Relaxed structures: LiNbO3

In LiNbO3, one Li atom in 8 was replaced by Ga, As or Sb. All runs used one cell of 40 atoms, in which the atoms and the lattice relaxed.

LiNbO3 (R3c), relaxed in BEEF-vdW (VASP):
{"group": "R3c", "cell": {"a": 5.177, "c": 14.086}, "sites": [["Li", "6a", 0, 0, 0.0004], ["Nb", "6a", 0, 0, 0.2805], ["O", "18b", 0.008, 0.376, 0.0528]]}

LiNbO3 (R3c), relaxed in PBE0-1/3 (our DFT code):
{"group": "R3c", "cell": {"a": 5.113, "c": 13.794}, "sites": [["Li", "6a", 0, 0, 0.0005], ["Nb", "6a", 0, 0, 0.2822], ["O", "18b", 0.0094, 0.3807, 0.0522]]}

Ga substituting for Li in LiNbO3 (R3c), 1 in 8, spin-polarized, relaxed in r2SCAN (our DFT code):
{"group": "R3", "cell": {"a": 10.286, "c": 13.94}, "sites": [["Ga", "3a", 0, 0, 0.0073], ["Li", "3a", 0, 0, 0.5051], ["Li", "9b", 0.1653, 0.334, 0.8231], ["Li", "9b", 0.1683, 0.3408, 0.3298], ["Nb", "3a", 0, 0, 0.2144], ["Nb", "3a", 0, 0, 0.7134], ["Nb", "9b", 0.0011, 0.497, 0.212], ["Nb", "9b", 0.1679, 0.8259, 0.0451], ["O", "9b", 0.0006, 0.8282, 0.9536], ["O", "9b", 0.0009, 0.1884, 0.4531], ["O", "9b", 0.0052, 0.6897, 0.452], ["O", "9b", 0.0069, 0.3156, 0.9508], ["O", "9b", 0.0166, 0.1557, 0.1117], ["O", "9b", 0.0214, 0.8566, 0.6174], ["O", "9b", 0.1717, 0.0232, 0.783], ["O", "9b", 0.1722, 0.1516, 0.2834]]}

Ga substituting for Li in LiNbO3 (R3c), 1 in 8, spin-polarized, relaxed in PBEsol (our DFT code):
{"group": "R3", "cell": {"a": 10.287, "c": 13.881}, "sites": [["Ga", "3a", 0, 0, 0.0063], ["Li", "3a", 0, 0, 0.5039], ["Li", "9b", 0.0001, 0.4983, 0.4889], ["Li", "9b", 0.1681, 0.3406, 0.329], ["Nb", "3a", 0, 0, 0.2132], ["Nb", "3a", 0, 0, 0.712], ["Nb", "9b", 0.0012, 0.497, 0.2107], ["Nb", "9b", 0.1675, 0.8265, 0.044], ["O", "9b", 0.0005, 0.8271, 0.9543], ["O", "9b", 0.0006, 0.1896, 0.4537], ["O", "9b", 0.0049, 0.6906, 0.4527], ["O", "9b", 0.0069, 0.3143, 0.9514], ["O", "9b", 0.0172, 0.1567, 0.113], ["O", "9b", 0.0224, 0.8575, 0.6181], ["O", "9b", 0.1715, 0.1503, 0.284], ["O", "9b", 0.1716, 0.0244, 0.7837]]}

Ga substituting for Li in LiNbO3 (R3c), 1 in 8, spin-polarized, relaxed in r2SCAN+D3(BJ) (our DFT code) (doubtful):
{"group": "R3", "cell": {"a": 10.237, "c": 13.902}, "sites": [["Ga", "3a", 0, 0, 0.0073], ["Li", "3a", 0, 0, 0.5056], ["Li", "9b", 0.1645, 0.3342, 0.8253], ["Li", "9b", 0.1673, 0.3399, 0.3311], ["Nb", "3a", 0, 0, 0.2141], ["Nb", "3a", 0, 0, 0.7154], ["Nb", "9b", 0.0026, 0.4988, 0.213], ["Nb", "9b", 0.1677, 0.825, 0.0453], ["O", "9b", 0.0017, 0.8293, 0.9524], ["O", "9b", 0.0022, 0.1878, 0.4524], ["O", "9b", 0.0058, 0.6876, 0.4513], ["O", "9b", 0.0067, 0.316, 0.9504], ["O", "9b", 0.0156, 0.1559, 0.1115], ["O", "9b", 0.0182, 0.855, 0.6164], ["O", "9b", 0.1723, 0.0221, 0.7822], ["O", "9b", 0.1724, 0.1532, 0.2831]]}

As substituting for Li in LiNbO3 (R3c), 1 in 8, spin-polarized, relaxed in r2SCAN (our DFT code):
{"group": "R3", "cell": {"a": 10.455, "c": 13.918}, "sites": [["As", "3a", 0, 0, 0.0148], ["Li", "3a", 0, 0, 0.5074], ["Li", "9b", 0.0105, 0.5106, 0.491], ["Li", "9b", 0.1695, 0.3459, 0.3317], ["Nb", "3a", 0, 0, 0.2189], ["Nb", "3a", 0, 0, 0.7169], ["Nb", "9b", 0.0067, 0.4992, 0.2129], ["Nb", "9b", 0.1667, 0.8209, 0.042], ["O", "9b", 0.0003, 0.1891, 0.4518], ["O", "9b", 0.0035, 0.7973, 0.951], ["O", "9b", 0.0054, 0.6961, 0.4516], ["O", "9b", 0.0073, 0.3139, 0.9504], ["O", "9b", 0.0177, 0.15, 0.1051], ["O", "9b", 0.0238, 0.8632, 0.6191], ["O", "9b", 0.1654, 0.1498, 0.2835], ["O", "9b", 0.1714, 0.0267, 0.7858]]}

As substituting for Li in LiNbO3 (R3c), 1 in 8, spin-polarized, relaxed in PBEsol (our DFT code):
{"group": "R3", "cell": {"a": 10.429, "c": 13.863}, "sites": [["As", "3a", 0, 0, 0.0107], ["Li", "3a", 0, 0, 0.5068], ["Li", "9b", 0.0076, 0.5084, 0.4889], ["Li", "9b", 0.1698, 0.3451, 0.3308], ["Nb", "3a", 0, 0, 0.2169], ["Nb", "3a", 0, 0, 0.716], ["Nb", "9b", 0.0065, 0.4986, 0.2117], ["Nb", "9b", 0.1667, 0.8224, 0.0417], ["O", "9b", 0.0027, 0.8004, 0.9524], ["O", "9b", 0.0056, 0.697, 0.4523], ["O", "9b", 0.007, 0.3134, 0.9515], ["O", "9b", 0.0178, 0.1512, 0.1061], ["O", "9b", 0.0246, 0.8632, 0.6201], ["O", "9b", 0.1441, 0.4772, 0.1196], ["O", "9b", 0.1667, 0.1482, 0.2831], ["O", "9b", 0.1714, 0.027, 0.7868]]}

As substituting for Li in LiNbO3 (R3c), 1 in 8, spin-polarized, relaxed in BEEF-vdW (VASP) (doubtful):
{"group": "R3", "cell": {"a": 10.507, "c": 14.157}, "sites": [["As", "3a", 0, 0, 0.0176], ["Li", "3a", 0, 0, 0.5067], ["Li", "9b", 0.007, 0.507, 0.4952], ["Li", "9b", 0.1662, 0.3424, 0.3338], ["Nb", "3a", 0, 0, 0.2205], ["Nb", "3a", 0, 0, 0.7224], ["Nb", "9b", 0.0084, 0.5025, 0.2175], ["Nb", "9b", 0.1668, 0.8177, 0.0452], ["O", "9b", 0.0038, 0.312, 0.948], ["O", "9b", 0.0039, 0.1914, 0.4487], ["O", "9b", 0.0046, 0.8002, 0.9468], ["O", "9b", 0.0059, 0.6909, 0.4488], ["O", "9b", 0.0181, 0.1523, 0.1068], ["O", "9b", 0.0189, 0.86, 0.6148], ["O", "9b", 0.1661, 0.1516, 0.285], ["O", "9b", 0.1695, 0.0223, 0.7822]]}

As substituting for Li in LiNbO3 (R3c), 1 in 8, spin-polarized, relaxed in r2SCAN+D3(BJ) (our DFT code):
{"group": "R3", "cell": {"a": 10.397, "c": 13.865}, "sites": [["As", "3a", 0, 0, 0.013], ["Li", "3a", 0, 0, 0.5073], ["Li", "9b", 0.0081, 0.5087, 0.4909], ["Li", "9b", 0.1696, 0.3449, 0.3315], ["Nb", "3a", 0, 0, 0.2182], ["Nb", "3a", 0, 0, 0.7171], ["Nb", "9b", 0.0069, 0.4992, 0.2128], ["Nb", "9b", 0.1671, 0.8211, 0.0422], ["O", "9b", 0.001, 0.187, 0.4518], ["O", "9b", 0.0036, 0.799, 0.9513], ["O", "9b", 0.0055, 0.6948, 0.4518], ["O", "9b", 0.0076, 0.3159, 0.9503], ["O", "9b", 0.0163, 0.1504, 0.105], ["O", "9b", 0.0222, 0.8617, 0.6195], ["O", "9b", 0.166, 0.1514, 0.2831], ["O", "9b", 0.1717, 0.0253, 0.7864]]}

Sb substituting for Li in LiNbO3 (R3c), 1 in 8, spin-polarized, relaxed in r2SCAN (our DFT code):
{"group": "R3", "cell": {"a": 10.522, "c": 13.866}, "sites": [["Li", "3a", 0, 0, 0.5081], ["Li", "9b", 0.0047, 0.5077, 0.4898], ["Li", "9b", 0.1713, 0.8284, 0.3299], ["Nb", "3a", 0, 0, 0.2129], ["Nb", "3a", 0, 0, 0.7199], ["Nb", "9b", 0.0119, 0.5019, 0.2127], ["Nb", "9b", 0.1695, 0.8218, 0.0428], ["O", "9b", 0.0005, 0.186, 0.4535], ["O", "9b", 0.0032, 0.7918, 0.9522], ["O", "9b", 0.0047, 0.3117, 0.9522], ["O", "9b", 0.0068, 0.7005, 0.4515], ["O", "9b", 0.0229, 0.1567, 0.1064], ["O", "9b", 0.0233, 0.8639, 0.6215], ["O", "9b", 0.1657, 0.1446, 0.2819], ["O", "9b", 0.1706, 0.027, 0.7897], ["Sb", "3a", 0, 0, 0.9922]]}

Sb substituting for Li in LiNbO3 (R3c), 1 in 8, spin-polarized, relaxed in PBEsol (our DFT code):
{"group": "R3", "cell": {"a": 10.508, "c": 13.807}, "sites": [["Li", "3a", 0, 0, 0.5077], ["Li", "9b", 0.0039, 0.5074, 0.4884], ["Li", "9b", 0.1697, 0.8278, 0.3289], ["Nb", "3a", 0, 0, 0.211], ["Nb", "3a", 0, 0, 0.719], ["Nb", "9b", 0.0116, 0.5014, 0.2118], ["Nb", "9b", 0.1699, 0.8231, 0.0421], ["O", "9b", 0.0006, 0.1866, 0.4541], ["O", "9b", 0.0032, 0.7924, 0.9523], ["O", "9b", 0.0046, 0.3116, 0.9532], ["O", "9b", 0.0062, 0.7013, 0.4519], ["O", "9b", 0.0234, 0.1577, 0.1074], ["O", "9b", 0.0245, 0.8645, 0.6229], ["O", "9b", 0.1658, 0.1432, 0.2819], ["O", "9b", 0.1704, 0.0278, 0.7915], ["Sb", "3a", 0, 0, 0.9889]]}

Sb substituting for Li in LiNbO3 (R3c), 1 in 8, spin-polarized, relaxed in BEEF-vdW (VASP):
{"group": "R3", "cell": {"a": 10.575, "c": 14.058}, "sites": [["Li", "3a", 0, 0, 0.5079], ["Li", "9b", 0.0051, 0.5078, 0.4917], ["Li", "9b", 0.1705, 0.3411, 0.3305], ["Nb", "3a", 0, 0, 0.2136], ["Nb", "3a", 0, 0, 0.7222], ["Nb", "9b", 0.0136, 0.5018, 0.2146], ["Nb", "9b", 0.1678, 0.8201, 0.0445], ["O", "9b", 0.0016, 0.312, 0.9514], ["O", "9b", 0.0021, 0.1869, 0.4521], ["O", "9b", 0.0051, 0.7942, 0.9493], ["O", "9b", 0.0056, 0.6973, 0.45], ["O", "9b", 0.0207, 0.861, 0.6199], ["O", "9b", 0.0229, 0.1592, 0.1076], ["O", "9b", 0.1652, 0.1441, 0.2827], ["O", "9b", 0.1689, 0.0244, 0.7889], ["Sb", "3a", 0, 0, 0.9926]]}

Sb substituting for Li in LiNbO3 (R3c), 1 in 8, spin-polarized, relaxed in r2SCAN+D3(BJ) (our DFT code):
{"group": "R3", "cell": {"a": 10.473, "c": 13.812}, "sites": [["Li", "3a", 0, 0, 0.5083], ["Li", "9b", 0.0033, 0.5067, 0.4894], ["Li", "9b", 0.1704, 0.8285, 0.3294], ["Nb", "3a", 0, 0, 0.2129], ["Nb", "3a", 0, 0, 0.72], ["Nb", "9b", 0.0122, 0.5022, 0.2125], ["Nb", "9b", 0.17, 0.8221, 0.0429], ["O", "9b", 0.0009, 0.1839, 0.4535], ["O", "9b", 0.0033, 0.7923, 0.9524], ["O", "9b", 0.0052, 0.3136, 0.9523], ["O", "9b", 0.0069, 0.6993, 0.4517], ["O", "9b", 0.0214, 0.1568, 0.1065], ["O", "9b", 0.0218, 0.8626, 0.6219], ["O", "9b", 0.1655, 0.1465, 0.2817], ["O", "9b", 0.1708, 0.0258, 0.7903], ["Sb", "3a", 0, 0, 0.9911]]}
